Computed properties of SrRu2HfO6 (Fm-3m)

SrRu2HfO6 was built from PbTi2SnO6 (Fmmm; itself made from PbTiO3 by substitution) by replacing Pb by Sr, then replacing Ti by Ru, then replacing Sn by Hf.

How was it computed?
VASP relaxed the cell in PBEsol, with PBE PAW potentials (O, Sr_sv, Ru_pv, Hf_pv), a 520 eV cutoff, Gaussian smearing of 0.1 eV. That geometry also served for TPSS (VASP). A copy was also relaxed with the machine-learned potential SevenNet-0.

Computing times, on virtual CPUs of a shared server
Method | k-points | One run
PBEsol (VASP) | 8×8×8 | 3.5 min on 2 CPUs
TPSS (VASP) | 8×8×8 | 4.3 min on 4 CPUs
SevenNet-0 | n/a | under 1 s on 1 CPU
One run is the wall time to compute the 10-atom cell from scratch, at fixed geometry with those k-points, plus any analysis of its bands, orbitals and charges, which differs between methods.

A machine-learned potential finds that this structure, once disturbed, distorts and gains at least 612 meV per atom. PBEsol often misses the gap of magnetic compounds like this one. Bulk SrRu2HfO6 was computed with parallel spins. At its relaxed geometry under PBEsol, the lower of two antiparallel starts ends about 20 meV per magnetic atom higher, and no other order was tried.

Where are the atoms?
The crystal is cubic (Fm-3m). Its primitive cell in fractional coordinates:
a, b, c = 5.468, 5.468, 5.468 Å; α, β, γ = 60°, 60°, 60°
O 0.5 0 0
O 0 0 0.5
O 0 0.5 0
O 0 0.5 0.5
O 0.5 0.5 0
O 0.5 0 0.5
Ru 0.25 0.25 0.25
Ru 0.75 0.75 0.75
Hf 0.5 0.5 0.5
Sr 0 0 0

What does the calculation predict?
Property | PBEsol | SevenNet-0 | TPSS
Formation energy (eV/atom) | −1.455 | −1.391 | n/a
Spin moment per atom (μB) | 0.17 | n/a | 0.19
Volume per atom (Å³) | 11.56 | 12.12 | n/a
Bulk modulus (GPa) | n/a | 195 | n/a

It has no band gap in PBEsol.

What is known of its stability?
At 0 K, SevenNet-0 finds it unstable, with imaginary vibration at the zone centre (down to 379i cm⁻¹).